Relaxed structures: Ru5Co3Al8

Shear strain was applied to Ru5Co3Al8 between [010] and [001]. The strain is the decrease of the right angle between them, in hundredths of a radian. Only the atoms relaxed in the strained cells.

Ru5Co3Al8 (Pmmm), relaxed in SCAN (VASP):
{"group": "Pmmm", "cell": {"a": 2.921, "b": 5.834, "c": 11.651}, "sites": [["Al", "4u", 0, 0.2464, 0.124], ["Al", "4u", 0, 0.2493, 0.379], ["Co", "1b", 0.5, 0, 0], ["Co", "1d", 0.5, 0, 0.5], ["Co", "1h", 0.5, 0.5, 0.5], ["Ru", "1f", 0.5, 0.5, 0], ["Ru", "2s", 0.5, 0, 0.2523], ["Ru", "2t", 0.5, 0.5, 0.2544]]}

Ru5Co3Al8 (Pmmm), +1.12% shear strain between [010] and [001], relaxed in PBEsol (VASP):
{"group": "P2/m", "cell": {"a": 5.853, "b": 2.93, "c": 11.686, "beta": 90.64}, "sites": [["Al", "2m", 0.2442, 0, 0.1233], ["Al", "2m", 0.2443, 0, 0.8765], ["Al", "2m", 0.2491, 0, 0.6198], ["Al", "2m", 0.2502, 0, 0.3803], ["Co", "1b", 0, 0.5, 0], ["Co", "1f", 0, 0.5, 0.5], ["Co", "1h", 0.5, 0.5, 0.5], ["Ru", "1e", 0.5, 0.5, 0], ["Ru", "2n", 0.0003, 0.5, 0.2531], ["Ru", "2n", 0.5, 0.5, 0.2534]]}

Ru5Co3Al8 (Pmmm), +2.25% shear strain between [010] and [001], relaxed in PBEsol (VASP):
{"group": "P2/m", "cell": {"a": 5.853, "b": 2.93, "c": 11.686, "beta": 91.29}, "sites": [["Al", "2m", 0.2442, 0, 0.1232], ["Al", "2m", 0.2444, 0, 0.8763], ["Al", "2m", 0.2485, 0, 0.6198], ["Al", "2m", 0.2508, 0, 0.3804], ["Co", "1b", 0, 0.5, 0], ["Co", "1f", 0, 0.5, 0.5], ["Co", "1h", 0.5, 0.5, 0.5], ["Ru", "1e", 0.5, 0.5, 0], ["Ru", "2n", 0.0006, 0.5, 0.2531], ["Ru", "2n", 0.5, 0.5, 0.7466]]}

Ru5Co3Al8 (Pmmm), +3.38% shear strain between [010] and [001], relaxed in PBEsol (VASP):
{"group": "P2/m", "cell": {"a": 5.853, "b": 2.93, "c": 11.687, "beta": 91.94}, "sites": [["Al", "2m", 0.2442, 0, 0.1231], ["Al", "2m", 0.2444, 0, 0.8762], ["Al", "2m", 0.2479, 0, 0.6199], ["Al", "2m", 0.2514, 0, 0.3804], ["Co", "1b", 0, 0.5, 0], ["Co", "1f", 0, 0.5, 0.5], ["Co", "1h", 0.5, 0.5, 0.5], ["Ru", "1e", 0.5, 0.5, 0], ["Ru", "2n", 0.0009, 0.5, 0.2532], ["Ru", "2n", 0.5, 0.5, 0.7466]]}

Ru5Co3Al8 (Pmmm), +3.38% shear strain between [010] and [001], relaxed in SCAN (VASP):
{"group": "P2/m", "cell": {"a": 5.836, "b": 2.921, "c": 11.651, "beta": 91.94}, "sites": [["Al", "2m", 0.2461, 0, 0.8755], ["Al", "2m", 0.2462, 0, 0.6213], ["Al", "2m", 0.2471, 0, 0.1235], ["Al", "2m", 0.2522, 0, 0.3792], ["Co", "1b", 0, 0.5, 0], ["Co", "1f", 0, 0.5, 0.5], ["Co", "1h", 0.5, 0.5, 0.5], ["Ru", "1e", 0.5, 0.5, 0], ["Ru", "2n", 0.0028, 0.5, 0.2522], ["Ru", "2n", 0.4987, 0.5, 0.7454]]}
